Relaxed structures: Mg2HgTe3

In Mg2HgTe3, a fraction x of the Te atoms was replaced by S. Every composition used one cell of 12 atoms with 6 of these sites, and the atoms and the lattice relaxed.

Mg2HgTe3 (Cc), relaxed in HSE06 (our DFT code):
{"group": "Cc", "cell": {"a": 7.952, "b": 13.77, "c": 7.97, "beta": 109.6}, "sites": [["Hg", "4a", 0.0022, 0.4159, 0.9989], ["Mg", "4a", 0.0001, 0.0828, 0.9995], ["Mg", "4a", 0.0035, 0.2496, 0.4999], ["Te", "4a", 0.374, 0.0852, 0.1207], ["Te", "4a", 0.3765, 0.2527, 0.6275], ["Te", "4a", 0.3822, 0.4163, 0.1271]]}

Mg2HgTe3 (Cc), relaxed in PBEsol+D3 (SIESTA):
{"group": "Cc", "cell": {"a": 7.824, "b": 13.565, "c": 7.824, "beta": 109.64}, "sites": [["Hg", "4a", 0.4998, 0.0849, 0.5057], ["Mg", "4a", 0.4953, 0.2509, 0.9966], ["Mg", "4a", 0.4992, 0.4168, 0.4985], ["Te", "4a", 0.1211, 0.2491, 0.8714], ["Te", "4a", 0.1214, 0.0833, 0.3731], ["Te", "4a", 0.1248, 0.4164, 0.381]]}

Mg4Hg2Te5S (P1), relaxed in PBEsol (our DFT code):
12
Lattice="3.8714 -6.7175 0.0018 3.884 6.7248 0.006 -2.6058 -0.0002 7.3187" pbc="T T T"
Hg 3.85 -0.988 0.017
Mg 4.133 -5.607 0.095
Mg 3.8 3.119 0.105
Te 2.6 -3.385 0.886
Te 6.531 -1.139 0.889
S 2.598 1.129 0.902
Hg 2.577 1.173 3.51
Mg 2.587 -3.341 3.642
Mg 2.531 5.626 3.643
Te 1.259 -1.077 4.528
Te 5.173 1.159 4.62
Te 1.276 3.376 4.639

Mg4Hg2Te5S (P1), relaxed in r2SCAN (our DFT code):
12
Lattice="3.899 -6.7617 -0.0019 3.8996 6.762 0.0094 -2.6206 0.0061 7.3714" pbc="T T T"
Hg 3.876 -1.006 0.023
Mg 4.154 -5.639 0.088
Mg 3.809 3.147 0.096
Te 2.602 -3.422 0.9
Te 6.578 -1.146 0.911
S 2.596 1.159 0.89
Hg 2.598 1.18 3.542
Mg 2.604 -3.366 3.664
Mg 2.548 5.655 3.677
Te 1.27 -1.098 4.556
Te 5.22 1.156 4.654
Te 1.274 3.405 4.67

Mg4Hg2Te3S3 (P1), relaxed in PBEsol (our DFT code):
12
Lattice="3.7332 -6.4577 0.0102 3.7185 6.4493 0.0066 -2.4949 0.0008 7.0215" pbc="T T T"
Mg 3.845 -5.157 0.172
Mg 3.84 2.935 0.163
S 2.469 1.001 0.832
S 2.465 -3.231 0.882
Te 6.299 -1.116 0.871
Mg 2.378 -2.995 3.324
Hg 2.423 0.97 3.416
Mg 2.642 5.384 3.623
S 1.224 -1.112 4.354
Te 5.004 1.167 4.425
Te 1.157 3.217 4.435
Hg 1.182 -1.112 6.943

Mg4Hg2Te3S3 (P1), relaxed in PBEsol+D3 (SIESTA):
12
Lattice="3.7672 -6.3608 0.0046 3.6726 6.3064 -0.0177 -2.519 0.0061 6.9526" pbc="T T T"
Mg 3.876 -5.124 0.174
Mg 3.802 2.839 0.171
S 2.456 0.888 0.766
S 2.47 -3.235 0.894
Te 6.242 -1.171 0.858
Mg 2.43 -2.893 3.314
Hg 2.402 0.986 3.279
Mg 2.61 5.331 3.596
S 1.237 -1.044 4.304
Te 4.943 1.16 4.355
Te 1.154 3.164 4.394
Hg 1.119 -1.215 6.819

Mg4Hg2TeS5 (P1), relaxed in PBEsol (our DFT code):
12
Lattice="3.5683 -6.1949 0.0117 3.5614 6.1909 0.0038 -2.3878 -0.003 6.7589" pbc="T T T"
Mg 3.563 3.073 0.235
S 2.363 0.998 0.797
S 2.373 -3.209 0.866
S 6.02 -0.999 0.863
Mg 2.203 -3.111 3.305
Mg 2.493 5.404 3.29
Hg 2.436 0.936 3.363
S 1.171 -1.101 4.194
S 4.825 1.054 4.273
Te 1.178 3.205 4.262
Mg 1.205 -5.185 6.734
Hg 1.197 -1.107 6.762

Mg4Hg2TeS5 (P1), relaxed in r2SCAN (our DFT code):
12
Lattice="3.5794 -6.219 0.0165 3.5922 6.2263 0.0065 -2.3947 -0.008 6.7854" pbc="T T T"
Mg 3.591 3.102 0.231
S 2.373 1.034 0.794
S 2.37 -3.228 0.876
S 6.071 -0.986 0.88
Mg 2.216 -3.137 3.32
Mg 2.518 5.421 3.308
Hg 2.456 0.94 3.395
S 1.173 -1.125 4.197
S 4.876 1.06 4.301
Te 1.184 3.225 4.277
Mg 1.214 -5.204 6.767
Hg 1.21 -1.102 6.797

Mg2HgS3 (Cc), relaxed in PBEsol (our DFT code):
{"group": "Cc", "cell": {"a": 6.999, "b": 12.116, "c": 7.031, "beta": 109.71}, "sites": [["Hg", "4a", 0.0024, 0.4127, 0.9989], ["Mg", "4a", 0.0034, 0.2494, 0.4998], ["Mg", "4a", 0.4996, 0.4182, 0.4991], ["S", "4a", 0.3704, 0.087, 0.1153], ["S", "4a", 0.374, 0.2575, 0.6305], ["S", "4a", 0.3886, 0.4158, 0.13]]}

Mg2HgS3 (Cc), relaxed in r2SCAN (our DFT code):
{"group": "Cc", "cell": {"a": 7.029, "b": 12.177, "c": 7.05, "beta": 109.59}, "sites": [["Hg", "4a", 0.497, 0.0869, 0.4999], ["Mg", "4a", 0.0001, 0.0821, 0.0009], ["Mg", "4a", 0.4968, 0.2513, 0.0006], ["S", "4a", 0.1092, 0.0837, 0.3693], ["S", "4a", 0.1274, 0.2416, 0.8694], ["S", "4a", 0.1311, 0.4112, 0.3861]]}

Mg2HgS3 (Cc), relaxed in PBEsol+D3 (SIESTA):
{"group": "Cc", "cell": {"a": 6.947, "b": 11.999, "c": 7.018, "beta": 110.16}, "sites": [["Hg", "4a", 0.0014, 0.4052, 0.9949], ["Mg", "4a", 0.0003, 0.0779, 0.9997], ["Mg", "4a", 0.0014, 0.254, 0.5003], ["S", "4a", 0.3724, 0.0811, 0.115], ["S", "4a", 0.3737, 0.2619, 0.6322], ["S", "4a", 0.3892, 0.412, 0.1317]]}
